Relaxed structures: InN

Biaxial strain was applied to InN in the (11-20) plane. Positive strain is tensile. The atoms and the rest of the lattice relaxed, so that the only stress is the imposed one.

InN (P63mc), -1.2% biaxial strain in the (11-20) plane, relaxed in PBEsol (VASP):
{"group": "Cmc2_1", "cell": {"a": 3.579, "b": 6.056, "c": 5.647}, "sites": [["In", "4a", 0, 0.3322, 0.0008], ["N", "4a", 0, 0.3307, 0.6192]]}

InN (P63mc), -2.4% biaxial strain in the (11-20) plane, relaxed in PBEsol (VASP):
{"group": "Cmc2_1", "cell": {"a": 3.623, "b": 5.982, "c": 5.579}, "sites": [["In", "4a", 0, 0.331, 0.0024], ["N", "4a", 0, 0.3278, 0.6176]]}

InN (P63mc), -3.6% biaxial strain in the (11-20) plane, relaxed in PBEsol (VASP):
{"group": "Cmc2_1", "cell": {"a": 3.67, "b": 5.909, "c": 5.51}, "sites": [["In", "4a", 0, 0.3297, 0.0042], ["N", "4a", 0, 0.3245, 0.6158]]}

InN (P63mc), -3.6% biaxial strain in the (11-20) plane, other dimensions held, relaxed in PBEsol (VASP):
{"group": "Cmc2_1", "cell": {"a": 3.539, "b": 5.909, "c": 5.51}, "sites": [["In", "4a", 0, 0.3313, 0.0019], ["N", "4a", 0, 0.329, 0.618]]}
